Relaxed structures: Ba2SbSnAs

In Ba2SbSnAs, every Sn atom was replaced by Si or Ge. Each began in the structure of Ba2SbSnAs, and the atoms and the lattice relaxed within its symmetry.

Ba2SbSnAs (P21/m), relaxed in PBEsol (VASP):
{"group": "P2_1/m", "cell": {"a": 7.438, "b": 4.632, "c": 11.403, "beta": 107.64}, "sites": [["As", "2e", 0.0211, 0.25, 0.1814], ["Ba", "2e", 0.172, 0.75, 0.3834], ["Ba", "2e", 0.2354, 0.25, 0.9888], ["Sb", "2e", 0.3263, 0.25, 0.6247], ["Sn", "2e", 0.3149, 0.75, 0.7768]]}

Ba2SbSiAs (P21/m), relaxed in PBEsol (VASP):
{"group": "P2_1/m", "cell": {"a": 7.654, "b": 4.543, "c": 10.036, "beta": 104.91}, "sites": [["As", "2e", 0.1523, 0.25, 0.1946], ["Ba", "2e", 0.2376, 0.75, 0.4179], ["Ba", "2e", 0.2497, 0.75, 0.9774], ["Sb", "2e", 0.3558, 0.25, 0.6986], ["Si", "2e", 0.4586, 0.25, 0.2068]]}

Ba2SbGeAs (P21/m), relaxed in PBEsol (VASP):
{"group": "P2_1/m", "cell": {"a": 7.744, "b": 4.623, "c": 9.143, "beta": 91.15}, "sites": [["As", "2e", 0.1027, 0.25, 0.2478], ["Ba", "2e", 0.2265, 0.75, 0.4777], ["Ba", "2e", 0.2332, 0.75, 0.9903], ["Ge", "2e", 0.4109, 0.25, 0.1951], ["Sb", "2e", 0.4094, 0.25, 0.7217]]}

Ba2SbGeAs (P21/m), held on the lattice of Ba2SbSnAs, relaxed in r2SCAN (VASP):
{"group": "P2_1/m", "cell": {"a": 7.625, "b": 4.68, "c": 11.577, "beta": 108.4}, "sites": [["As", "2e", 0.0133, 0.25, 0.182], ["Ba", "2e", 0.165, 0.75, 0.3858], ["Ba", "2e", 0.2485, 0.25, 0.9995], ["Ge", "2e", 0.2943, 0.75, 0.79], ["Sb", "2e", 0.3405, 0.25, 0.6616]]}

Ba2SbGeAs (P21/m), held on the lattice of Ba2SbSnAs, relaxed in PBEsol (VASP):
{"group": "P2_1/m", "cell": {"a": 7.453, "b": 4.654, "c": 11.36, "beta": 107.95}, "sites": [["As", "2e", 0.0197, 0.25, 0.1832], ["Ba", "2e", 0.1676, 0.75, 0.3872], ["Ba", "2e", 0.2482, 0.25, 0.9943], ["Ge", "2e", 0.2938, 0.75, 0.7858], ["Sb", "2e", 0.3408, 0.25, 0.6589]]}
